Relaxed structures: Ni3Sn

Films of Ni3Sn with (100) faces were cut to different thicknesses. Each has the bulk's composition, and bare surfaces. Indices refer to the conventional cell of the ordered crystal (Pmmn). On the hexagonal axes of the simpler crystal in which Ni and Sn aren't told apart, (100) is of the type {0001}. The in-plane lattice was held at the bulk's, and all atoms relaxed.

The (100) surface of Ni3Sn (Pmmn), 8.5 Å film, relaxed in PBE (VASP):
16
Lattice="5.343 0 0 0 4.5556 0 0 0 19.4113" pbc="T T F"
Sn 2.671 1.529 6.333
Ni 0 1.471 6.564
Ni 1.294 3.792 6.561
Ni 4.049 3.792 6.561
Ni 1.344 0.779 8.585
Ni 3.999 0.779 8.585
Ni 2.671 3.183 8.633
Sn 0 3.066 8.703
Sn 2.671 1.489 10.708
Ni 0 1.373 10.778
Ni 1.328 3.776 10.826
Ni 4.015 3.776 10.826
Ni 1.377 0.763 12.85
Ni 3.966 0.763 12.85
Ni 2.671 3.085 12.848
Sn 0 3.027 13.078
